Relaxed structures: SrWO4

In SrWO4, every O atom was replaced by S or Se. Each began in the structure of SrWO4, and the atoms and the lattice relaxed within its symmetry.

SrWS4 (I41/a), relaxed in PBE (GPAW):
{"group": "I4_1/a", "origin": 2, "cell": {"a": 6.388, "c": 15.884}, "sites": [["S", "16f", 0.1254, 0.4929, 0.797], ["Sr", "4b", 0, 0.25, 0.625], ["W", "4a", 0, 0.25, 0.125]]}

SrWSe4 (I41/a), relaxed in PBE (GPAW):
{"group": "I4_1/a", "origin": 2, "cell": {"a": 6.635, "c": 16.861}, "sites": [["Se", "16f", 0.1269, 0.4885, 0.7967], ["Sr", "4b", 0, 0.25, 0.625], ["W", "4a", 0, 0.25, 0.125]]}
